Relaxed structures: Fe3Pt

The crystal structure of Fe3Pt was changed from P2/m to Cmmm or Pm-3m. The composition was held, and the atoms and the lattice relaxed within each structure's symmetry.

Fe3Pt (P2/m), spin-polarized, relaxed in AM05 (VASP):
{"group": "P2/m", "cell": {"a": 2.574, "b": 4.017, "c": 4.928, "beta": 102.31}, "sites": [["Fe", "1f", 0, 0.5, 0.5], ["Fe", "2m", 0.2154, 0, 0.2644], ["Pt", "1e", 0.5, 0.5, 0]]}

Fe3Pt (P2/m), spin-polarized, relaxed in LDA (SIESTA):
{"group": "P2/m", "cell": {"a": 2.558, "b": 3.982, "c": 4.883, "beta": 102.1}, "sites": [["Fe", "1f", 0, 0.5, 0.5], ["Fe", "2m", 0.2146, 0, 0.2651], ["Pt", "1e", 0.5, 0.5, 0]]}

Fe3Pt (P4/mmm), spin-polarized, relaxed in PBEsol (GPAW):
{"group": "P4/mmm", "cell": {"a": 2.878, "c": 6.042}, "sites": [["Fe", "1b", 0, 0, 0.5], ["Fe", "2h", 0.5, 0.5, 0.2743], ["Pt", "1a", 0, 0, 0]]}

Fe3Pt (P4/mmm), spin-polarized, relaxed in AM05 (VASP):
{"group": "P4/mmm", "cell": {"a": 2.865, "c": 6.004}, "sites": [["Fe", "1b", 0, 0, 0.5], ["Fe", "2h", 0.5, 0.5, 0.2752], ["Pt", "1a", 0, 0, 0]]}

Fe3Pt (P4/mmm), spin-polarized, relaxed in LDA (SIESTA):
{"group": "P4/mmm", "cell": {"a": 2.836, "c": 5.972}, "sites": [["Fe", "1b", 0, 0, 0.5], ["Fe", "2h", 0.5, 0.5, 0.2759], ["Pt", "1a", 0, 0, 0]]}
